Tetragonal EuHg2Cd2 from first principles

The starting structure is that of BaHg2Tl2 (P42/mnm), with Ba replaced by Eu, Hg replaced by Cd, and Tl replaced by Hg.

Method
VASP relaxed the atoms and the lattice in PBE+U, with PBE PAW potentials (Cd, Eu, Hg), a 520 eV cutoff, Gaussian smearing of 0.1 eV, U = 6 eV on Eu f and 3×3×5 k-points along the computed cell's own vectors. The spins are collinear and spin–orbit coupling is left out, so no moment has an orbital part. An atom's moment is the part within a sphere round it, so the atoms' moments needn't add up to the cell's. In a test, a search of spin orders like the one below ended with antiparallel spins for three in four known antiferromagnets, and with parallel ones for seven in eight ferromagnets.

Computing times, on virtual CPUs of a shared server
Method | k-points | Work | Runs | Total CPU time
PBE+U (VASP) | 3×3×5 | 1 cell of 20 atoms, relaxed | 5 | 16 h
A total includes any relaxation, mostly from another method's geometry, and further runs for band edges, spin states, other properties or references, whose cells and meshes can differ.

The PBE+U formation energy is against the pure elements, each relaxed by the same method, and has no fitted corrections. In a test on known compounds, such values lay typically 0.05 eV per atom from measured enthalpies, and over 0.18 in one case of ten. It doesn't show whether the crystal is stable against other compounds.

Results
Property | Method and value
Net spin moment of the 20-atom cell | PBE+U gives 29.10 μB
Formation energy | PBE+U gives −0.277 eV/atom
Volume | PBE+U gives 27.32 Å³ per atom

In PBE+U the state given has parallel spins, and no gap or one of under 0.1 eV. Its spins started with sizes of 7 μB on Eu. The crystal was first relaxed from a start with parallel spins, and two other patterns of signs were then tried at that geometry. The first state is the one given. The nearest other had antiparallel spins that cancel, and lay 2 meV per atom of Eu above it. So small a difference leaves the true order open. The relaxation kept the symmetry of the atoms and their starting spins. Any distortions of under 0.02 Å were then averaged out.

Structure
The crystal is tetragonal, P42/mnm (No. 136), with a = 10.259 Å, c = 5.192 Å. These and the sites are of the conventional cell, and the computed one has 20 atoms.

Element | Site | Position | Spin moment in PBE+U (μB)
Cd | 4f | 0.1873, 0.1873, 0 | 0.01
Cd | 4g | 0.4027, 0.5973, 0 | 0.00
Eu | 4g | 0.1513, 0.8487, 0 | 6.77
Hg | 8i | 0.1450, 0.4709, 0 | 0.00